Relaxed structures: Ta4Pt5Ge5

In Ta4Pt5Ge5, one Ge atom in 10 (9-fold site) was replaced by Si, Sn or Bi. All runs used one cell of 28 atoms, in which the atoms and the lattice relaxed.

Ta4Pt5Ge5 (P1), relaxed in r2SCAN (VASP):
28
Lattice="-4.7333 -4.7294 3.0176 -4.7354 4.7316 -3.0174 0.0024 -9.4605 -6.0343" pbc="T T T"
Ta -3.792 -6.624 -7.543
Pt -5.732 -7.463 -6.123
Pt -1.997 -5.729 -5.945
Ge -2.043 -10.326 -4.55
Ge -7.421 -8.593 -4.548
Ta -0.939 -7.566 -4.526
Ge -3.867 -6.774 -4.502
Ta -6.629 -5.668 -4.525
Ta -2.838 -3.79 -4.526
Ge -5.599 -2.683 -4.502
Pt -8.468 -6.724 -3.106
Pt -4.733 -4.729 -3.018
Pt -2.734 -8.461 -2.928
Pt -6.732 -0.998 -2.928
Ge -4.732 -9.46 -1.509
Ta -3.792 -6.624 -1.509
Ge -6.778 -5.595 -1.533
Ge -2.688 -3.864 -1.531
Ta -5.674 -2.835 -1.509
Ge -8.602 -2.043 -1.485
Ta -1.896 -0.939 -1.508
Ge -4.735 0.001 -1.509
Ta -7.573 0.942 -1.508
Pt -5.732 -7.463 -0.088
Pt -3.735 -1.995 -0.089
Pt 0 0 0
Pt -7.47 -3.73 0.089
Ge -5.599 -2.683 1.533

Ta4Pt5Ge5 (started in P1), relaxed in PBEsol (GPAW) (doubtful: it relaxed to a cell whose proportions differ from the given one's by over 8%):
{"group": "C2", "cell": {"a": 13.336, "b": 6.007, "c": 9.429, "beta": 134.99}, "sites": [["Ge", "2b", 0, 0.2499, 0.5], ["Ge", "4c", 0.0916, 0.7539, 0.3073], ["Ge", "4c", 0.2157, 0.246, 0.1241], ["Pt", "2a", 0, 0, 0], ["Pt", "4c", 0.1053, 0.4857, 0.8158], ["Pt", "4c", 0.2105, 0.0142, 0.6053], ["Ta", "4c", 0.0994, 0.2498, 0.2995], ["Ta", "4c", 0.2002, 0.7502, 0.1008]]}

Si substituting for Ge (9-fold site) in Ta4Pt5Ge5 (P1), 1 in 10, relaxed in r2SCAN (VASP):
28
Lattice="-4.7267 -4.7197 3.0035 -4.7326 4.7228 -3.008 0.0002 -9.4578 -6.0357" pbc="T T T"
Ta -3.804 -6.632 -7.532
Pt -5.759 -7.489 -6.09
Pt -9.439 -9.444 -6.018
Pt -2.013 -5.691 -5.983
Ge -2.036 -10.324 -4.551
Si -7.455 -8.567 -4.547
Ta -0.941 -7.547 -4.546
Ge -3.865 -6.77 -4.511
Ta -6.618 -5.668 -4.531
Ta -2.831 -3.787 -4.53
Ge -5.593 -2.689 -4.506
Pt -8.45 -6.74 -3.14
Pt -4.725 -4.729 -3.02
Pt -2.727 -8.452 -2.946
Pt -6.72 -1.007 -2.926
Ge -4.731 -9.446 -1.542
Ta -3.78 -6.62 -1.517
Ge -6.775 -5.592 -1.54
Ge -2.681 -3.864 -1.532
Ta -5.662 -2.84 -1.507
Ge -8.593 -2.042 -1.482
Ta -1.883 -0.943 -1.5
Ge -4.733 -0.005 -1.494
Ta -7.562 0.93 -1.499
Pt -5.72 -7.456 -0.099
Pt -3.724 -1.995 -0.088
Pt -7.464 -3.73 0.088
Ge -5.597 -2.67 1.521

Si substituting for Ge (9-fold site) in Ta4Pt5Ge5 (P1), 1 in 10, relaxed in PBEsol (GPAW) (doubtful: it relaxed to a cell whose proportions differ from the given one's by over 8%):
28
Lattice="-4.7093 -4.699 2.9899 -4.7196 4.7057 -2.9955 0.0032 -9.4208 -6.0107" pbc="T T T"
Ta -3.789 -6.605 -7.502
Pt -5.734 -7.46 -6.063
Pt -9.409 -9.405 -5.996
Pt -2.001 -5.667 -5.96
Ge -2.024 -10.285 -4.531
Si -7.433 -8.531 -4.531
Ta -0.936 -7.518 -4.529
Ge -3.848 -6.74 -4.492
Ta -6.593 -5.643 -4.51
Ta -2.822 -3.77 -4.51
Ge -5.574 -2.678 -4.486
Pt -8.424 -6.705 -3.124
Pt -4.708 -4.709 -3.009
Pt -2.716 -8.419 -2.933
Pt -6.694 -0.997 -2.914
Ge -4.712 -9.407 -1.536
Ta -3.763 -6.59 -1.512
Ge -6.748 -5.567 -1.536
Ge -2.674 -3.847 -1.528
Ta -5.644 -2.828 -1.503
Ge -8.565 -2.029 -1.477
Ta -1.877 -0.939 -1.494
Ge -4.718 -0.003 -1.487
Ta -7.54 0.93 -1.492
Pt -5.697 -7.424 -0.101
Pt -3.715 -1.985 -0.088
Pt -7.443 -3.715 0.084
Ge -5.579 -2.662 1.514

Sn substituting for Ge (9-fold site) in Ta4Pt5Ge5 (P1), 1 in 10, relaxed in r2SCAN (VASP):
28
Lattice="-4.7485 -4.7915 3.0589 -4.7108 4.7639 -3.0431 -0.0176 -9.5081 -6.0274" pbc="T T T"
Ta -3.776 -6.663 -7.569
Pt -5.711 -7.46 -6.176
Pt -1.985 -5.82 -5.883
Ge -2.074 -10.375 -4.549
Sn -7.349 -8.69 -4.525
Ta -0.958 -7.646 -4.478
Ge -3.885 -6.819 -4.485
Ta -6.645 -5.694 -4.51
Ta -2.849 -3.826 -4.496
Ge -5.599 -2.708 -4.493
Pt -8.483 -6.771 -3.039
Pt -4.746 -4.769 -2.996
Pt -2.772 -8.523 -2.891
Pt -6.732 -1.006 -2.935
Ta -3.827 -6.679 -1.479
Ge -6.779 -5.654 -1.504
Ge -2.692 -3.893 -1.52
Ta -5.689 -2.857 -1.505
Ge -8.594 -2.071 -1.482
Ta -1.915 -0.939 -1.525
Ge -4.726 0.005 -1.537
Ta -7.569 0.955 -1.548
Ge -4.753 -9.554 -1.434
Pt -3.749 -2.003 -0.094
Pt -5.758 -7.538 -0.047
Pt -7.465 -3.781 0.098
Ge -5.598 -2.745 1.566
Pt -4.761 -4.803 3.028

Sn substituting for Ge (9-fold site) in Ta4Pt5Ge5 (P1), 1 in 10, relaxed in PBEsol (GPAW) (doubtful: it relaxed to a cell whose proportions differ from the given one's by over 8%):
28
Lattice="-4.7316 -4.7718 3.0431 -4.697 4.746 -3.0293 -0.0172 -9.4713 -5.999" pbc="T T T"
Ta -3.763 -6.633 -7.535
Pt -5.69 -7.431 -6.146
Pt -1.977 -5.793 -5.859
Ge -2.064 -10.335 -4.529
Sn -7.332 -8.651 -4.505
Ta -0.955 -7.615 -4.46
Ge -3.872 -6.789 -4.464
Ta -6.623 -5.672 -4.488
Ta -2.841 -3.808 -4.476
Ge -5.583 -2.703 -4.473
Pt -8.46 -6.738 -3.024
Pt -4.73 -4.75 -2.984
Pt -2.765 -8.493 -2.881
Pt -6.708 -1.002 -2.924
Ta -3.812 -6.652 -1.475
Ge -6.752 -5.631 -1.498
Ge -2.686 -3.879 -1.515
Ta -5.67 -2.847 -1.5
Ge -8.565 -2.06 -1.475
Ta -1.907 -0.937 -1.515
Ge -4.71 0.004 -1.53
Ta -7.544 0.951 -1.539
Ge -4.736 -9.514 -1.431
Pt -3.739 -1.996 -0.092
Pt -5.735 -7.51 -0.047
Pt -7.442 -3.768 0.097
Ge -5.579 -2.734 1.557
Pt -4.744 -4.782 3.013

Bi substituting for Ge (9-fold site) in Ta4Pt5Ge5 (P1), 1 in 10, relaxed in r2SCAN (VASP):
28
Lattice="-4.7527 -4.8207 3.093 -4.69 4.7765 -3.0639 -0.0258 -9.529 -6.0486" pbc="T T T"
Ta -3.767 -6.693 -7.609
Pt -5.684 -7.46 -6.242
Pt -1.964 -5.871 -5.853
Ge -2.103 -10.39 -4.562
Bi -7.271 -8.753 -4.53
Ta -0.976 -7.689 -4.473
Ge -3.894 -6.827 -4.49
Ta -6.648 -5.693 -4.517
Ta -2.851 -3.843 -4.471
Ge -5.596 -2.718 -4.507
Pt -8.48 -6.809 -3.013
Pt -4.759 -4.783 -2.999
Pt -6.722 -1.012 -2.951
Pt -2.797 -8.546 -2.884
Ge -4.709 -0.002 -1.574
Ta -7.562 0.958 -1.593
Ta -3.844 -6.697 -1.471
Ge -6.773 -5.686 -1.489
Ge -2.695 -3.904 -1.525
Ta -5.693 -2.87 -1.508
Ge -8.573 -2.085 -1.481
Ta -1.906 -0.938 -1.53
Ge -4.75 -9.594 -1.384
Pt -3.753 -2.004 -0.1
Pt -5.759 -7.573 -0.02
Pt -7.453 -3.807 0.11
Ge -5.589 -2.773 1.591
Pt -4.769 -4.832 3.049

Bi substituting for Ge (9-fold site) in Ta4Pt5Ge5 (P1), 1 in 10, relaxed in PBEsol (GPAW) (doubtful: it relaxed to a cell whose proportions differ from the given one's by over 8%):
28
Lattice="-4.733 -4.7991 3.0803 -4.6708 4.7543 -3.0529 -0.0275 -9.4852 -6.025" pbc="T T T"
Ta -3.75 -6.659 -7.582
Pt -5.657 -7.432 -6.214
Pt -1.955 -5.836 -5.838
Ge -2.093 -10.345 -4.544
Bi -7.253 -8.706 -4.514
Ta -0.975 -7.652 -4.457
Ge -3.877 -6.796 -4.471
Ta -6.619 -5.671 -4.5
Ta -2.841 -3.822 -4.457
Ge -5.576 -2.712 -4.491
Pt -8.45 -6.772 -3.001
Pt -4.738 -4.762 -2.988
Pt -2.791 -8.512 -2.876
Pt -6.693 -1.006 -2.943
Ge -4.69 -0.005 -1.567
Ta -7.532 0.953 -1.582
Ta -3.828 -6.666 -1.467
Ge -6.741 -5.662 -1.484
Ge -2.687 -3.886 -1.519
Ta -5.669 -2.858 -1.504
Ge -8.536 -2.076 -1.476
Ta -1.899 -0.936 -1.522
Ge -4.731 -9.55 -1.382
Pt -3.742 -1.992 -0.095
Pt -5.733 -7.543 -0.018
Pt -7.425 -3.794 0.107
Ge -5.568 -2.762 1.582
Pt -4.75 -4.81 3.038
